Crystal record: Ag4Cd2Ge2SeSTe6 (Pm)

Ag4Cd2Ge2SeSTe6 was built from Ag2CdGeSeTe3 (Cm) by rearranging the Se and Te atoms into a pattern of space group Cc, then replacing 50% of the Se by S in an ordered pattern.

Structure relaxed by r2SCAN in the program VASP. Also run on that structure: the hybrid HSE06 (VASP). Relaxed separately: PBEsol (GPAW).

Computing times, on virtual CPUs of a shared AMD EPYC server
Method | k-points | One run
r2SCAN (VASP) | 4×4×3 | not given
r2SCAN (GPAW) | 4×4×3 | 39 min on 8 CPUs
PBEsol (GPAW) | 4×4×3 | 4.2 min on 8 CPUs
r2SCAN+D3(BJ) (VASP) | 4×4×3 | not given
MS1 (VASP) | 4×4×3 | not given
HSE06 (VASP) | 2×2×2 | not given
HSE12 (VASP) | 2×2×2 | not given
One run is the wall time to compute the 16-atom cell from scratch, at fixed geometry with those k-points, plus any analysis of its bands, orbitals and charges, which differs between methods.

Spin-orbit coupling is left out of the properties listed below, though the crystal holds Te. The formation energy's elemental references include the S8 molecule.

The crystal is monoclinic, Pm (No. 6), with a = 7.611 Å, b = 8.886 Å, c = 7.643 Å, β = 110.5°. Its sites are Ge 1b (0.248, 1/2, 0.748), 1a (0.759, 0, 0.257); Te 2c (0.133, 0.265, 0.884), 2c (0.614, 0.232, 0.367), 1b (0.614, 1/2, 0.861), 1a (0.646, 0, 0.892); Ag 2c (0.752, 0.251, 0.746), 2c (0.219, 0.238, 0.276); Cd 1a (0.239, 0, 0.734), 1b (0.760, 1/2, 0.263); S 1a (0.081, 0, 0.366); Se 1b (0.141, 1/2, 0.409).

Band gap (eV): r2SCAN gives 0.00, HSE06 gives 0.46, PBEsol gives 0.00
Formation energy (eV/atom): r2SCAN gives −0.237, PBEsol gives −0.139
Volume per atom (Å³): r2SCAN gives 30.27, PBEsol gives 29.16

It has no band gap in r2SCAN. The hybrid HSE12 in the program VASP disagrees on the band gap, giving 0.73 eV.

At 0 K, the machine-learned potential PET-OMat-S finds no imaginary vibration at the zone centre.